Relaxed structures: NbSeS

In NbSeS, a fraction x of the Se atoms was replaced by Te. Every composition used one cell of 12 atoms with 4 of these sites, and the atoms and the lattice relaxed.

NbSeS (Cm), relaxed in rVV10:
{"group": "Cm", "cell": {"a": 5.955, "b": 3.437, "c": 12.652, "beta": 99.11}, "sites": [["Nb", "2a", 0.4996, 0.5, 0.9983], ["Nb", "2a", 0.4996, 0, 0.4989], ["S", "2a", 0.1246, 0, 0.3749], ["S", "2a", 0.2081, 0, 0.6235], ["Se", "2a", 0.12, 0.5, 0.8611], ["Se", "2a", 0.2124, 0.5, 0.1363]]}

NbTeS (Cm), relaxed in rVV10:
{"group": "Cm", "cell": {"a": 6.077, "b": 3.519, "c": 13.228, "beta": 98.77}, "sites": [["Nb", "2a", 0.0002, 0, 0.9981], ["Nb", "2a", 0.4991, 0, 0.499], ["S", "2a", 0.1271, 0, 0.3828], ["S", "2a", 0.2046, 0, 0.6162], ["Te", "2a", 0.117, 0.5, 0.8484], ["Te", "2a", 0.2164, 0.5, 0.1484]]}
